Relaxed structures: HfZrO4

In HfZrO4, one Hf atom in 4 was replaced by Si or La. All runs used one cell of 24 atoms, in which the atoms and the lattice relaxed.

Si substituting for Hf in HfZrO4 (P-4m2), 1 in 4, relaxed in PBE (VASP):
{"group": "I-4m2", "cell": {"a": 7.222, "c": 10.189}, "sites": [["Hf", "2b", 0, 0, 0.5], ["Hf", "4f", 0, 0.5, 0.0048], ["O", "8i", 0, 0.1929, 0.9036], ["O", "8i", 0, 0.2234, 0.3889], ["O", "8i", 0, 0.2928, 0.6443], ["O", "8i", 0, 0.3, 0.1488], ["Si", "2a", 0, 0, 0], ["Zr", "8h", 0.2459, 0.2541, 0.25]]}

La substituting for Hf in HfZrO4 (P-4m2), 1 in 4, spin-polarized, relaxed in PBE (VASP):
{"group": "I-4m2", "cell": {"a": 7.361, "c": 10.632}, "sites": [["Hf", "2b", 0, 0, 0.5], ["Hf", "4f", 0, 0.5, 0.5075], ["La", "2a", 0, 0, 0], ["O", "8i", 0, 0.2118, 0.3451], ["O", "8i", 0, 0.2544, 0.8436], ["O", "8i", 0, 0.2561, 0.5905], ["O", "8i", 0, 0.2852, 0.1122], ["Zr", "8h", 0.246, 0.254, 0.25]]}
